Relaxed structures: WTiSi2

Films of WTiSi2 with (100) faces were cut to different thicknesses. Each has the bulk's composition, and bare surfaces. Indices refer to the conventional cell of the ordered crystal (Pmn21). The in-plane lattice was held at the bulk's, and all atoms relaxed.

WTiSi2 (Pmn21), relaxed in PBEsol (Quantum ESPRESSO):
{"group": "Pmn2_1", "cell": {"a": 3.973, "b": 5.972, "c": 4.8}, "sites": [["Si", "2a", 0, 0.1981, 0.8512], ["Si", "2a", 0, 0.7168, 0.65], ["Ti", "2a", 0, 0.5721, 0.1427], ["W", "2a", 0, 0.0713, 0.3561]]}

The (100) surface of WTiSi2 (Pmn21), 4.0 Å film, relaxed in r2SCAN (VASP):
8
Lattice="6.0248 0 0 0 4.814 0 0 0 14.9848" pbc="T T F"
Si 4.769 1.854 6.303
Si 1.744 0.542 6.382
Ti 2.494 2.993 6.735
W 5.548 4.239 6.868
W 0.476 1.832 8.116
Ti 3.531 0.586 8.249
Si 4.281 2.949 8.603
Si 1.256 4.261 8.682

The (100) surface of WTiSi2 (Pmn21), 4.0 Å film, relaxed in PBEsol (Quantum ESPRESSO):
8
Lattice="5.972 0 0 0 4.8002 0 0 0 14.9848" pbc="T T F"
Si 4.719 1.84 6.294
Si 1.749 0.549 6.38
Ti 2.466 2.991 6.73
W 5.501 4.22 6.869
W 0.471 1.82 8.116
Ti 3.506 0.591 8.255
Si 4.223 2.949 8.605
Si 1.253 4.24 8.691

The (100) surface of WTiSi2 (Pmn21), 6.0 Å film, relaxed in r2SCAN (VASP):
12
Lattice="6.0248 0 0 0 4.814 0 0 0 16.9696" pbc="T T F"
Si 1.602 0.692 6.414
Si 4.927 1.72 6.383
Ti 2.499 3.04 6.705
W 5.534 4.186 6.91
Ti 3.599 0.53 8.485
W 0.524 1.895 8.485
Si 4.207 2.885 8.485
Si 1.354 4.295 8.485
W 5.534 4.186 10.06
Ti 2.499 3.04 10.264
Si 1.602 0.692 10.555
Si 4.927 1.72 10.587

The (100) surface of WTiSi2 (Pmn21), 6.0 Å film, relaxed in PBEsol (Quantum ESPRESSO):
12
Lattice="5.972 0 0 0 4.8002 0 0 0 16.9696" pbc="T T F"
Si 1.603 0.706 6.415
Si 4.866 1.703 6.379
Ti 2.478 3.046 6.692
W 5.489 4.165 6.919
Ti 3.57 0.531 8.485
W 0.518 1.882 8.485
Si 4.149 2.875 8.485
Si 1.361 4.274 8.485
W 5.489 4.165 10.051
Ti 2.478 3.046 10.278
Si 1.603 0.706 10.554
Si 4.866 1.703 10.591

The (100) surface of WTiSi2 (Pmn21), 7.9 Å film, relaxed in r2SCAN (VASP):
16
Lattice="6.0248 0 0 0 4.814 0 0 0 18.9544" pbc="T T F"
Si 1.554 0.75 6.493
Si 5.073 1.761 6.455
Ti 2.581 3.076 6.642
W 5.509 4.19 6.984
Ti 3.523 0.593 8.449
Si 4.157 2.959 8.537
Si 1.343 4.138 8.507
W 0.47 1.789 8.697
W 5.555 4.196 10.258
Si 1.867 0.552 10.418
Si 4.682 1.732 10.447
Ti 2.502 3 10.505
W 0.516 1.783 11.97
Ti 3.443 0.669 12.312
Si 4.471 3.157 12.462
Si 0.951 4.168 12.499

The (100) surface of WTiSi2 (Pmn21), 7.9 Å film, relaxed in PBEsol (Quantum ESPRESSO):
16
Lattice="5.972 0 0 0 4.8002 0 0 0 18.9544" pbc="T T F"
Si 5.034 1.749 6.447
Si 1.55 0.77 6.499
Ti 2.575 3.097 6.594
W 5.481 4.166 7
Ti 3.5 0.596 8.403
Si 4.082 2.96 8.539
Si 1.375 4.094 8.518
W 0.466 1.77 8.707
W 5.506 4.17 10.247
Si 1.89 0.56 10.416
Si 4.597 1.694 10.437
Ti 2.472 2.996 10.552
W 0.491 1.766 11.955
Ti 3.397 0.697 12.36
Si 4.422 3.17 12.456
Si 0.938 4.149 12.507
